W2MoSe3STe2 (Cm)

This crystal was built from W2MoS4Te2 (Cm; itself made from WS2 by substitution) by replacing 75% of the S by Se in an ordered pattern.

The geometry is from HSE06+D3 (VASP, 450 eV cutoff) under symmetry constraints. Values from r2SCAN+D3(BJ) (VASP) and the machine-learned potential PET-OMAD-S+D3(BJ) follow a separate relaxation.

Computing times, on virtual CPUs of a shared Intel Xeon server
Method | k-points | One run
HSE06+D3 (VASP) | 4×2×4 | 11 min on 16 CPUs
r2SCAN+D3(BJ) (VASP) | 7×4×7 | 4.9 min on 2 CPUs
PET-OMAD-S+D3(BJ) | n/a | under 1 s on 1 CPU
One run is the wall time to compute the 9-atom cell from scratch, at fixed geometry with those k-points, plus any analysis of its bands, orbitals and charges, which differs between methods. Semilocal runs correct the energies, forces and stresses of HSE06+D3 (VASP) for a coarse k-mesh, and a single run's time leaves them out.

Spin-orbit coupling is left out of the properties listed below, though the crystal holds Te and W. The formation energy's elemental references include the S8 molecule. HSE06+D3 (VASP): In tests on layered crystals, this functional mostly had a layer's own lattice within 1%, but put the layers 2 to 3% too far apart. The HSE06+D3 k-mesh is coarse, which can put its gap about 0.1 eV off.

Property | HSE06+D3 | r2SCAN+D3(BJ) | PET-OMAD-S+D3(BJ)
Band gap (eV) | 1.33 | 0.92 | n/a
Formation energy (eV/atom) | n/a | −0.531 | −0.508
Volume per atom (Å³) | 21.32 | 21.68 | 19.69
Bulk modulus (GPa) | n/a | n/a | 74
Harmonic-mean electron mass (m_e) | n/a | 0.620 | n/a

In HSE06+D3 the gap is indirect; the valence edge is mainly W d and Mo d.

At 0 K, PET-OMAD-S+D3(BJ) finds no imaginary vibration in a supercell of 72 atoms.

data_W2MoSe3STe2
_symmetry_space_group_name_H-M 'Cm'
_symmetry_Int_Tables_number 8
_cell_length_a 17.236
_cell_length_b 3.32
_cell_length_c 6.991
_cell_angle_alpha 90
_cell_angle_beta 106.43
_cell_angle_gamma 90
loop_
_atom_site_label
_atom_site_fract_x
_atom_site_fract_y
_atom_site_fract_z
Se1 0.747 0 0.7501
Se2 0.139 0 0.2408
S1 0.0854 0 0.7672
Se3 0.4169 0 0.7501
Mo1 0.3317 0 0.9919
Te1 0.8065 0 0.2691
Te2 0.4772 0 0.2689
W1 0.6628 0 0.9908
W2 0.0022 0 0.9894